Relaxed structures: Y2C

Hydrostatic pressure was applied to Y2C. The atoms and the lattice relaxed at each pressure.

Y2C (R-3m), relaxed in PW91 (VASP):
{"group": "R-3m", "cell": {"a": 3.604, "c": 18.398}, "sites": [["C", "3a", 0, 0, 0], ["Y", "6c", 0, 0, 0.2602]]}

Y2C (R-3m), at 1.5 GPa, relaxed in PBEsol (our DFT code):
{"group": "R-3m", "cell": {"a": 3.541, "c": 18.064}, "sites": [["C", "3a", 0, 0, 0], ["Y", "6c", 0, 0, 0.2594]]}

Y2C (R-3m), at 1.5 GPa, relaxed in PW91 (VASP):
{"group": "R-3m", "cell": {"a": 3.581, "c": 18.19}, "sites": [["C", "3a", 0, 0, 0], ["Y", "6c", 0, 0, 0.2594]]}

Y2C (R-3m), at 1.5 GPa, relaxed in PBE (SIESTA):
{"group": "R-3m", "cell": {"a": 3.586, "c": 18.171}, "sites": [["C", "3a", 0, 0, 0], ["Y", "6c", 0, 0, 0.2591]]}

Y2C (R-3m), at 3 GPa, relaxed in PBEsol (our DFT code):
{"group": "R-3m", "cell": {"a": 3.52, "c": 17.886}, "sites": [["C", "3a", 0, 0, 0], ["Y", "6c", 0, 0, 0.2587]]}

Y2C (R-3m), at 3 GPa, relaxed in PW91 (VASP):
{"group": "R-3m", "cell": {"a": 3.56, "c": 18.008}, "sites": [["C", "3a", 0, 0, 0], ["Y", "6c", 0, 0, 0.2587]]}

Y2C (R-3m), at 3 GPa, relaxed in PBE (SIESTA):
{"group": "R-3m", "cell": {"a": 3.565, "c": 17.994}, "sites": [["C", "3a", 0, 0, 0], ["Y", "6c", 0, 0, 0.2584]]}

Y2C (R-3m), at 4.5 GPa, relaxed in PBEsol (our DFT code):
{"group": "R-3m", "cell": {"a": 3.501, "c": 17.727}, "sites": [["C", "3a", 0, 0, 0], ["Y", "6c", 0, 0, 0.2581]]}

Y2C (R-3m), at 4.5 GPa, relaxed in PW91 (VASP):
{"group": "R-3m", "cell": {"a": 3.54, "c": 17.842}, "sites": [["C", "3a", 0, 0, 0], ["Y", "6c", 0, 0, 0.2581]]}

Y2C (R-3m), at 4.5 GPa, relaxed in PBE (SIESTA):
{"group": "R-3m", "cell": {"a": 3.545, "c": 17.828}, "sites": [["C", "3a", 0, 0, 0], ["Y", "6c", 0, 0, 0.2578]]}

Y2C (R-3m), at 6 GPa, relaxed in PBEsol (our DFT code):
{"group": "R-3m", "cell": {"a": 3.482, "c": 17.584}, "sites": [["C", "3a", 0, 0, 0], ["Y", "6c", 0, 0, 0.2576]]}

Y2C (R-3m), at 6 GPa, relaxed in PW91 (VASP):
{"group": "R-3m", "cell": {"a": 3.521, "c": 17.7}, "sites": [["C", "3a", 0, 0, 0], ["Y", "6c", 0, 0, 0.2576]]}

Y2C (R-3m), at 6 GPa, relaxed in r2SCAN (our DFT code):
{"group": "R-3m", "cell": {"a": 3.538, "c": 17.766}, "sites": [["C", "3a", 0, 0, 0], ["Y", "6c", 0, 0, 0.2578]]}

Y2C (R-3m), at 6 GPa, relaxed in PBE (SIESTA):
{"group": "R-3m", "cell": {"a": 3.526, "c": 17.686}, "sites": [["C", "3a", 0, 0, 0], ["Y", "6c", 0, 0, 0.2573]]}
